Relaxed structures: ScInN2

Films of ScInN2 with (010) faces were cut to different thicknesses. Each has the bulk's composition, and bare surfaces. The in-plane lattice was held at the bulk's, and all atoms relaxed.

The (010) surface of ScInN2 (Cmmm), 4.6 Å film, relaxed in PBE (Quantum ESPRESSO):
8
Lattice="4.6131 0 0 0 4.6368 0 0 0 15.4332" pbc="T T F"
N 2.307 2.318 6.515
In 2.307 0 6.577
Sc 0 2.318 6.647
N 0 0 6.686
N 0 2.318 8.747
Sc 0 0 8.787
N 2.307 0 8.918
In 2.307 2.318 8.856

The (010) surface of ScInN2 (Cmmm), 11.5 Å film, relaxed in PBE (Quantum ESPRESSO):
20
Lattice="4.6131 0 0 0 4.6368 0 0 0 22.3144" pbc="T T F"
In 2.307 0 6.537
N 2.307 2.318 6.513
N 0 0 6.67
Sc 0 2.318 6.666
N 0 2.318 8.784
In 2.307 2.318 8.828
Sc 0 0 8.87
N 2.307 0 8.931
N 0 0 11.157
Sc 2.307 0 11.157
In 0 2.318 11.157
N 2.307 2.318 11.157
Sc 0 0 13.444
N 2.307 0 13.384
N 0 2.318 13.53
In 2.307 2.318 13.486
N 0 0 15.644
Sc 0 2.318 15.649
In 2.307 0 15.778
N 2.307 2.318 15.802

The (010) surface of ScInN2 (Cmmm), 18.3 Å film, relaxed in PBE (Quantum ESPRESSO):
32
Lattice="4.6131 0 0 0 4.6368 0 0 0 29.1956" pbc="T T F"
In 2.307 0 6.533
N 2.307 2.318 6.51
N 0 0 6.67
Sc 0 2.318 6.665
N 0 2.318 8.781
In 2.307 2.318 8.826
Sc 0 0 8.869
N 2.307 0 8.931
Sc 2.307 0 11.146
N 2.307 2.318 11.15
N 0 0 11.161
In 0 2.318 11.164
Sc 0 0 13.443
N 2.307 0 13.382
N 0 2.318 13.519
In 2.307 2.318 13.466
N 0 0 15.677
In 2.307 0 15.729
Sc 0 2.318 15.752
N 2.307 2.318 15.813
In 0 0 18.032
N 2.307 0 18.046
N 0 2.318 18.034
Sc 2.307 2.318 18.05
Sc 0 2.318 20.327
N 2.307 2.318 20.265
N 0 0 20.415
In 2.307 0 20.37
Sc 0 0 22.531
N 0 2.318 22.526
N 2.307 0 22.686
In 2.307 2.318 22.663
